Monoclinic Ge2SnF8 from first principles

The starting structure is a calculated one from the Alexandria database (agm003521620).

We optimised the atoms and lattice with plane-wave r2SCAN+rVV10 in our DFT code, keeping the symmetry. We then ran the hybrid HSE06 (our DFT code) and LDA (VASP) on the result. For comparison we relaxed it with rVV10 (our DFT code).

Computing times, on virtual CPUs of a shared AMD EPYC server
Method | k-points | One run
r2SCAN+rVV10 (our DFT code) | 4×4×5 | 35 s on 1 CPU
r2SCAN+rVV10 (VASP) | 4×4×5 | not given
rVV10 (our DFT code) | 4×4×5 | 24 s on 1 CPU
LDA (VASP) | 4×4×5 | not given
r2SCAN+rVV10+SOC (our DFT code) | 4×4×5 | 42 s on 2 CPUs
HSE06 (our DFT code) | 3×3×3 | 46 s on 1 CPU
One run is the wall time to compute the 11-atom cell from scratch, at fixed geometry with those k-points, plus any analysis of its bands, orbitals and charges, which differs between methods. Semilocal runs correct the energies, forces and stresses of HSE06 (our DFT code) for a coarse k-mesh, and a single run's time leaves them out.

The HSE06 k-mesh is coarse, which can put its gap about 0.05 eV off.

Property | r2SCAN+rVV10 | HSE06 | rVV10 | LDA
Band gap (eV) | 3.84 | 4.68 | 3.01 | 3.18
Formation energy (eV/atom) | −2.430 | n/a | −2.368 | n/a
Volume per atom (Å³) | 14.78 | n/a | 15.40 | n/a
Harmonic-mean electron mass (m_e) | 1.236 | 1.185 | 1.190 | 1.281
Harmonic-mean hole mass (m_e) | 1.94 | 1.85 | n/a | 1.91
Highest TO phonon at Γ (cm⁻¹) | n/a | n/a | 518 | n/a

In r2SCAN+rVV10 the gap is indirect; the valence edge is mainly Ge s and F p; the conduction edge is mainly Sn s and Ge p.

At 0 K, rVV10 finds almost no stiffness against one strain.

The crystal is monoclinic (C2/m). Its primitive cell in POSCAR format:
Ge2SnF8
1.0
4.5913 -3.5875 0.0776
4.5913 3.5875 0.0776
-1.3428 0 4.9124
F Ge Sn
8 2 1
Direct
0.1291 0.1291 0.7381
0.8709 0.8709 0.2619
0.3865 0.3865 0.0907
0.6135 0.6135 0.9093
0.9332 0.3214 0.218
0.0668 0.6786 0.782
0.6786 0.0668 0.782
0.3214 0.9332 0.218
0.3565 0.3565 0.7204
0.6435 0.6435 0.2796
0 0 0

Sn has 6 F at 1.97 to 1.99 Å; Ge has 5 F at 1.84 to 2.32 Å.